Crystal record: Sc2CuO4 (I4/mmm)

This crystal was derived from La2CuO4 (I4/mmm) by replacing La by Sc.

How was it computed?
We optimised the atoms and lattice with plane-wave PBEsol in our DFT code, keeping the symmetry. For comparison we relaxed it with the machine-learned potential MACE-MPA-0 and r2SCAN (VASP).

Computing times, on virtual CPUs of a shared AMD EPYC server
Method | k-points | One run
PBEsol (our DFT code) | 10×10×10 | 29 s on 1 CPU
r2SCAN (VASP) | 10×10×10 | not given
HSE06 (our DFT code) | 8×8×8 | 2 min on 4 CPUs
HSE06 (VASP) | 8×8×8 | not given
RPA@r2SCAN (VASP) | n/a | not given
MACE-MPA-0 | n/a | under 1 s on 1 CPU
PBEsol+DMFT (w2dynamics) | 12×12×12 | not given
One run is the wall time to compute the 7-atom cell from scratch, at fixed geometry with those k-points, plus any analysis of its bands, orbitals and charges, which differs between methods. HSE06 (VASP) takes its exact exchange from every second k-point along each axis. The RPA's time for a cell covers about twenty starts of its program, on the primitive cell and several k-meshes, which count as one run. DMFT's k-points and times are for primitive cells, which can have fewer atoms, and one run covers its bands and all the iterations of its loop.

A machine-learned potential finds that this structure, once disturbed, distorts and gains at least 111 meV per atom. The density of states is a broadened average over interpolated bands, and can be 20% or more from the value at the Fermi level itself.

Where are the atoms?
The crystal is tetragonal, I4/mmm (No. 139), with a = 3.684 Å, c = 10.774 Å. Its sites are O 4c (0, 1/2, 0), 4d (0, 1/2, 1/4); Cu 2a (0, 0, 0); Sc 4e (0, 0, 0.3451).

What is known of its stability?
At 0 K, MACE-MPA-0 finds it unstable, with imaginary vibration at the zone centre (down to 134i cm⁻¹). The RPA's numerical error is about 5 meV per atom in a crystal with a clear gap and 15 in one without, or at times three times that, so it doesn't resolve smaller differences. In RPA@r2SCAN (VASP), at the PBEsol geometry and so with some strain energy, this crystal's formation energy from the elements is −2.747 eV/atom.

What does the calculation predict?
Property | PBEsol | MACE-MPA-0 | r2SCAN
Formation energy (eV/atom) | −2.607 | −2.664 | −2.814
Volume per atom (Å³) | 10.44 | 10.92 | 10.65
Bulk modulus (GPa) | n/a | 144 | n/a
Density of states at E_F (states/eV per atom) | 0.09 | n/a | 0.09

It has no band gap in PBEsol, and the states at the Fermi level are mainly Cu d and O p. It has none in HSE06 either. Dynamical mean-field theory (PBEsol+DMFT in w2dynamics; U = 9.4 eV and J = 0.98 eV on Cu d; a static U of 8 eV on O p) describes the paramagnet at 600 K. Such results depend on U and J, and some true Mott insulators stay metals. The paramagnet is a Fermi liquid. It has a mass enhancement of 2.1 and no large unscreened d moment.